Relaxed structures: Zr2Nb2Ta4SiGe3

A uniaxial stress strained Zr2Nb2Ta4SiGe3 along [001]. Positive strain is tensile. The atoms and the rest of the lattice relaxed, so that the only stress is the imposed one.

Zr2Nb2Ta4SiGe3 (I4mm), -0.8% uniaxial strain along [001], relaxed in r2SCAN (VASP):
{"group": "I4mm", "cell": {"a": 5.38, "c": 14.672}, "sites": [["Ge", "2a", 0, 0, 0.6822], ["Ge", "4b", 0, 0.5, 0.4516], ["Nb", "4b", 0, 0.5, 0.1385], ["Si", "2a", 0, 0, 0.1841], ["Ta", "8c", 0.2493, 0.2493, 0.3152], ["Zr", "2a", 0, 0, 0.0003], ["Zr", "2a", 0, 0, 0.4984]]}

Zr2Nb2Ta4SiGe3 (I4mm), -0.8% uniaxial strain along [001], relaxed in PBEsol (GPAW):
{"group": "I4mm", "cell": {"a": 5.345, "c": 14.57}, "sites": [["Ge", "2a", 0, 0, 0.6816], ["Ge", "4b", 0, 0.5, 0.4524], ["Nb", "4b", 0, 0.5, 0.1385], ["Si", "2a", 0, 0, 0.1836], ["Ta", "8c", 0.2493, 0.2493, 0.3153], ["Zr", "2a", 0, 0, 0.498], ["Zr", "2a", 0, 0, 0.9998]]}

Zr2Nb2Ta4SiGe3 (I4mm), +0.8% uniaxial strain along [001], relaxed in r2SCAN (VASP):
{"group": "I4mm", "cell": {"a": 5.362, "c": 14.909}, "sites": [["Ge", "2a", 0, 0, 0.6823], ["Ge", "4b", 0, 0.5, 0.4512], ["Nb", "4b", 0, 0.5, 0.1381], ["Si", "2a", 0, 0, 0.1842], ["Ta", "8c", 0.2493, 0.2493, 0.3151], ["Zr", "2a", 0, 0, 0.0012], ["Zr", "2a", 0, 0, 0.4993]]}

Zr2Nb2Ta4SiGe3 (I4mm), +0.8% uniaxial strain along [001], relaxed in PBEsol (GPAW):
{"group": "I4mm", "cell": {"a": 5.327, "c": 14.805}, "sites": [["Ge", "2a", 0, 0, 0.6818], ["Ge", "4b", 0, 0.5, 0.4519], ["Nb", "4b", 0, 0.5, 0.1381], ["Si", "2a", 0, 0, 0.1837], ["Ta", "8c", 0.2494, 0.2494, 0.3153], ["Zr", "2a", 0, 0, 0.0007], ["Zr", "2a", 0, 0, 0.4989]]}

Zr2Nb2Ta4SiGe3 (I4mm), +1.6% uniaxial strain along [001], relaxed in r2SCAN (VASP):
{"group": "I4mm", "cell": {"a": 5.354, "c": 15.027}, "sites": [["Ge", "2a", 0, 0, 0.6823], ["Ge", "4b", 0, 0.5, 0.4509], ["Nb", "4b", 0, 0.5, 0.138], ["Si", "2a", 0, 0, 0.1842], ["Ta", "8c", 0.2493, 0.2493, 0.3151], ["Zr", "2a", 0, 0, 0.0017], ["Zr", "2a", 0, 0, 0.4997]]}

Zr2Nb2Ta4SiGe3 (I4mm), +1.6% uniaxial strain along [001], relaxed in PBEsol (GPAW):
{"group": "I4mm", "cell": {"a": 5.32, "c": 14.923}, "sites": [["Ge", "2a", 0, 0, 0.6818], ["Ge", "4b", 0, 0.5, 0.4517], ["Nb", "4b", 0, 0.5, 0.1379], ["Si", "2a", 0, 0, 0.1838], ["Ta", "8c", 0.2494, 0.2494, 0.3152], ["Zr", "2a", 0, 0, 0.0012], ["Zr", "2a", 0, 0, 0.4993]]}

Zr2Nb2Ta4SiGe3 (I4mm), +1.6% uniaxial strain along [001], other dimensions held, relaxed in r2SCAN (VASP):
{"group": "I4mm", "cell": {"a": 5.37, "c": 15.027}, "sites": [["Ge", "2a", 0, 0, 0.6824], ["Ge", "4b", 0, 0.5, 0.4509], ["Nb", "4b", 0, 0.5, 0.1381], ["Si", "2a", 0, 0, 0.1843], ["Ta", "8c", 0.2493, 0.2493, 0.3151], ["Zr", "2a", 0, 0, 0.0015], ["Zr", "2a", 0, 0, 0.4996]]}

Zr2Nb2Ta4SiGe3 (I4mm), +1.6% uniaxial strain along [001], other dimensions held, relaxed in PBEsol (GPAW):
{"group": "I4mm", "cell": {"a": 5.336, "c": 14.923}, "sites": [["Ge", "2a", 0, 0, 0.6819], ["Ge", "4b", 0, 0.5, 0.4516], ["Nb", "4b", 0, 0.5, 0.138], ["Si", "2a", 0, 0, 0.1839], ["Ta", "8c", 0.2494, 0.2494, 0.3152], ["Zr", "2a", 0, 0, 0.0011], ["Zr", "2a", 0, 0, 0.4992]]}
